Tetragonal Ti6In2N from first principles

The starting structure is a calculated one, made by putting other elements into a structure from the Materials Project or the Crystallography Open Database and relaxing it with the learned potential PET-OMat.

How was it computed?
r2SCAN: meta-GGA DFT (our DFT code), gave the structure
PBEsol: plane-wave DFT (our DFT code), relaxed for itself
PET-OMAD-S: machine-learned potential, relaxed for itself
HSE06: hybrid DFT (our DFT code), relaxed for itself

Computing times, on virtual CPUs of a shared AMD EPYC server
Method | k-points | One run
r2SCAN (our DFT code) | 8×8×4 | 50 s on 1 CPU
r2SCAN (VASP) | 8×8×4 | not given
PBEsol (our DFT code) | 8×8×4 | 31 s on 1 CPU
r2SCAN+SOC (our DFT code) | 8×8×4 | 1.7 min on 2 CPUs
HSE06 (our DFT code) | 8×8×4 | 1.8 min on 6 CPUs
PET-OMAD-S | n/a | under 1 s on 1 CPU
One run is the wall time to compute the 9-atom cell from scratch, at fixed geometry with those k-points, plus any analysis of its bands, orbitals and charges, which differs between methods.

HSE06 tends to make a metal's bands too wide and its moments too large, so a GGA is often nearer to measurement. The density of states is a broadened average over interpolated bands, and can be 20% or more from the value at the Fermi level itself.

Where are the atoms?
The crystal is tetragonal (P4/mmm). Its primitive cell in JSON:
{"lattice_angstrom": [[4.1672, 0.0, 0.0], [0.0, 4.1672, 0.0], [0.0, 0.0, 8.339]], "species": ["N", "Ti", "Ti", "Ti", "Ti", "Ti", "Ti", "In", "In"], "fractional": [[0.0, 0.0, 0.0], [0.0, 0.5, 0.5], [0.5, 0.0, 0.5], [0.0, 0.5, 0.0], [0.5, 0.0, 0.0], [0.0, 0.0, 0.2579], [0.0, 0.0, 0.7421], [0.5, 0.5, 0.2517], [0.5, 0.5, 0.7483]]}

What is known of its stability?
At 0 K, PBEsol finds no imaginary vibration at the zone centre, though PET-OMAD-S finds it unstable, with imaginary vibration in a supercell of 36 atoms (down to 55i cm⁻¹).

What does the calculation predict?
Method | Formation energy (eV/atom) | Bulk modulus (GPa) | Density of states within 0.4 eV of E_F (states/eV per atom) | Shear modulus (GPa)
r2SCAN | −0.624 | n/a | 1.08 | n/a
PBEsol | −0.622 | 138 | 1.15 | 58
PET-OMAD-S | −0.636 | 123 | n/a | 50
HSE06 | −0.563 | 141 | 0.77 | 56